Crystal record: Al2InB3Sb3As3 (Cm)

This crystal was derived from InGaSb2 (R3m) by replacing 66.7% of the In by Al in an ordered pattern, then replacing Ga by B, then replacing 50% of the Sb by As in an ordered pattern.

We optimised the atoms and lattice with plane-wave r2SCAN in our DFT code, keeping the symmetry. For comparison we relaxed it with PBEsol (our DFT code) and the machine-learned potential PET-OMat-S.

Computing times, on virtual CPUs of a shared Intel Xeon (Granite Rapids) server
Method | k-points | One run
r2SCAN (our DFT code) | 6×6×5 | 4.2 min on 2 CPUs
r2SCAN (VASP) | 6×6×5 | not given
PBEsol (our DFT code) | 6×6×5 | 4 min on 1 CPU
r2SCAN+rVV10 (VASP) | 6×6×5 | not given
PET-OMat-S | n/a | under 1 s on 1 CPU
One run is the wall time to compute the 12-atom cell from scratch, at fixed geometry with those k-points, plus any analysis of its bands, orbitals and charges, which differs between methods.

The density of states is a broadened average over interpolated bands, and can be 20% or more from the value at the Fermi level itself.

The crystal is monoclinic (Cm). Its primitive cell in extended XYZ format, in Å:
12
Lattice="-0.0095 6.7762 -0.0087 5.8636 -3.3963 -0.0087 -1.9361 -1.1178 -6.5646" pbc="T T T"
B 1.898 -1.165 -6.494
B 2.061 3.294 -0.036
B 5.841 -3.253 -0.036
Al 3.788 -2.154 -3.18
Al 1.986 0.967 -3.18
In 0.085 4.57 -3.319
Sb 3.785 2.363 -4.346
Sb 0.033 2.102 -4.337
Sb 0.012 4.528 -0.604
As 2.056 -1.074 -4.411
As 3.887 -2.23 -0.67
As 1.97 1.09 -0.67

At 0 K, PET-OMat-S finds no imaginary vibration in a supercell of 48 atoms. In r2SCAN it is unstable against its elements.

Property | r2SCAN | PBEsol | PET-OMat-S
Formation energy (eV/atom) | 0.221 | 0.310 | 0.295
Volume per atom (Å³) | 21.74 | 21.28 | 22.04
Bulk modulus (GPa) | n/a | n/a | 60
Density of states within 0.4 eV of E_F (states/eV per atom) | 0.08 | 0.16 | n/a

It has no band gap in r2SCAN, and the states at the Fermi level are mainly Sb p and As p.